Relaxed structures: Sn3Si5

In Sn3Si5, one Si atom in 20 (site 3 of 5) was replaced by B or Mg. All runs used one cell of 32 atoms, in which the atoms and the lattice relaxed.

Sn3Si5 (P3m1), relaxed in LDA (CP2K):
{"group": "P3m1", "cell": {"a": 4.073, "c": 13.471}, "sites": [["Si", "1b", "1/3", "2/3", 0.227], ["Si", "1b", "1/3", "2/3", 0.5365], ["Si", "1b", "1/3", "2/3", 0.7098], ["Si", "1c", "2/3", "1/3", 0.2769], ["Si", "1c", "2/3", "1/3", 0.9681], ["Sn", "1b", "1/3", "2/3", 0.0356], ["Sn", "1c", "2/3", "1/3", 0.4681], ["Sn", "1c", "2/3", "1/3", 0.7781]]}

B substituting for Si (site 3 of 5) in Sn3Si5 (P3m1), 1 in 20, relaxed in r2SCAN (VASP):
{"group": "P3m1", "cell": {"a": 8.168, "c": 13.628}, "sites": [["B", "1a", 0, 0, 0.5377], ["Si", "1a", 0, 0, 0.2271], ["Si", "1a", 0, 0, 0.6865], ["Si", "1c", "2/3", "1/3", 0.278], ["Si", "1c", "2/3", "1/3", 0.9687], ["Si", "3d", 0.0004, 0.5002, 0.7071], ["Si", "3d", 0.0016, 0.5008, 0.2294], ["Si", "3d", 0.0047, 0.5023, 0.5363], ["Si", "3d", 0.1653, 0.3306, 0.2817], ["Si", "3d", 0.1658, 0.3316, 0.9649], ["Sn", "1a", 0, 0, 0.0368], ["Sn", "1c", "2/3", "1/3", 0.4694], ["Sn", "1c", "2/3", "1/3", 0.7794], ["Sn", "3d", 0.0019, 0.501, 0.0367], ["Sn", "3d", 0.152, 0.304, 0.4744], ["Sn", "3d", 0.1624, 0.3247, 0.7751]]}

B substituting for Si (site 3 of 5) in Sn3Si5 (P3m1), 1 in 20, relaxed in PBE (GPAW):
{"group": "P3m1", "cell": {"a": 8.231, "c": 13.718}, "sites": [["B", "1a", 0, 0, 0.5374], ["Si", "1a", 0, 0, 0.2273], ["Si", "1a", 0, 0, 0.6858], ["Si", "1c", "2/3", "1/3", 0.278], ["Si", "1c", "2/3", "1/3", 0.9688], ["Si", "3d", 0.0005, 0.5003, 0.7069], ["Si", "3d", 0.0017, 0.5008, 0.2297], ["Si", "3d", 0.0051, 0.5025, 0.536], ["Si", "3d", 0.1653, 0.3306, 0.2818], ["Si", "3d", 0.1657, 0.3315, 0.9649], ["Sn", "1a", 0, 0, 0.0369], ["Sn", "1c", "2/3", "1/3", 0.4697], ["Sn", "1c", "2/3", "1/3", 0.7792], ["Sn", "3d", 0.0021, 0.501, 0.0368], ["Sn", "3d", 0.1515, 0.303, 0.4747], ["Sn", "3d", 0.1622, 0.3243, 0.7748]]}

B substituting for Si (site 3 of 5) in Sn3Si5 (P3m1), 1 in 20, relaxed in LDA (CP2K):
{"group": "P3m1", "cell": {"a": 8.05, "c": 13.419}, "sites": [["B", "1a", 0, 0, 0.5367], ["Si", "1a", 0, 0, 0.2267], ["Si", "1a", 0, 0, 0.6866], ["Si", "1c", "2/3", "1/3", 0.2782], ["Si", "1c", "2/3", "1/3", 0.9689], ["Si", "3d", 0.0006, 0.5003, 0.7077], ["Si", "3d", 0.0018, 0.5009, 0.2292], ["Si", "3d", 0.0051, 0.5026, 0.5354], ["Si", "3d", 0.1653, 0.3306, 0.282], ["Si", "3d", 0.1658, 0.3315, 0.9651], ["Sn", "1a", 0, 0, 0.0367], ["Sn", "1c", "2/3", "1/3", 0.4695], ["Sn", "1c", "2/3", "1/3", 0.7794], ["Sn", "3d", 0.002, 0.501, 0.0367], ["Sn", "3d", 0.1517, 0.3034, 0.4744], ["Sn", "3d", 0.1622, 0.3244, 0.7752]]}

Mg substituting for Si (site 3 of 5) in Sn3Si5 (P3m1), 1 in 20, relaxed in r2SCAN (VASP):
{"group": "P3m1", "cell": {"a": 8.243, "c": 13.914}, "sites": [["Mg", "1a", 0, 0, 0.549], ["Si", "1a", 0, 0, 0.2248], ["Si", "1a", 0, 0, 0.7259], ["Si", "1c", "2/3", "1/3", 0.279], ["Si", "1c", "2/3", "1/3", 0.9628], ["Si", "3d", 0.0021, 0.501, 0.5387], ["Si", "3d", 0.0032, 0.5016, 0.7087], ["Si", "3d", 0.1687, 0.3374, 0.9702], ["Si", "3d", 0.1689, 0.3378, 0.2728], ["Si", "3d", 0.5015, 0.003, 0.224], ["Sn", "1a", 0, 0, 0.0344], ["Sn", "1c", "2/3", "1/3", 0.4693], ["Sn", "1c", "2/3", "1/3", 0.7745], ["Sn", "3d", 0.168, 0.336, 0.7835], ["Sn", "3d", 0.1719, 0.3439, 0.4593], ["Sn", "3d", 0.502, 0.0041, 0.0362]]}

Mg substituting for Si (site 3 of 5) in Sn3Si5 (P3m1), 1 in 20, relaxed in PBE (GPAW):
{"group": "P3m1", "cell": {"a": 8.313, "c": 14.009}, "sites": [["Mg", "1a", 0, 0, 0.5485], ["Si", "1a", 0, 0, 0.2253], ["Si", "1a", 0, 0, 0.7254], ["Si", "1c", "2/3", "1/3", 0.2787], ["Si", "1c", "2/3", "1/3", 0.9627], ["Si", "3d", 0.0019, 0.5009, 0.5388], ["Si", "3d", 0.0034, 0.5017, 0.7089], ["Si", "3d", 0.1687, 0.3374, 0.9705], ["Si", "3d", 0.169, 0.338, 0.2723], ["Si", "3d", 0.5016, 0.0032, 0.2242], ["Sn", "1a", 0, 0, 0.0347], ["Sn", "1c", "2/3", "1/3", 0.4693], ["Sn", "1c", "2/3", "1/3", 0.7743], ["Sn", "3d", 0.1679, 0.3358, 0.7836], ["Sn", "3d", 0.1724, 0.3448, 0.4591], ["Sn", "3d", 0.5022, 0.0043, 0.0363]]}

Mg substituting for Si (site 3 of 5) in Sn3Si5 (P3m1), 1 in 20, relaxed in LDA (CP2K):
{"group": "P3m1", "cell": {"a": 8.123, "c": 13.711}, "sites": [["Mg", "1a", 0, 0, 0.5499], ["Si", "1a", 0, 0, 0.2241], ["Si", "1a", 0, 0, 0.7279], ["Si", "1c", "2/3", "1/3", 0.2794], ["Si", "1c", "2/3", "1/3", 0.9625], ["Si", "3d", 0.0021, 0.501, 0.538], ["Si", "3d", 0.0033, 0.5017, 0.7094], ["Si", "3d", 0.1688, 0.3375, 0.2726], ["Si", "3d", 0.1689, 0.3378, 0.9705], ["Si", "3d", 0.5017, 0.0034, 0.2234], ["Sn", "1a", 0, 0, 0.0339], ["Sn", "1c", "2/3", "1/3", 0.4695], ["Sn", "1c", "2/3", "1/3", 0.7743], ["Sn", "3d", 0.1683, 0.3366, 0.7839], ["Sn", "3d", 0.1722, 0.3443, 0.459], ["Sn", "3d", 0.5022, 0.0044, 0.036]]}
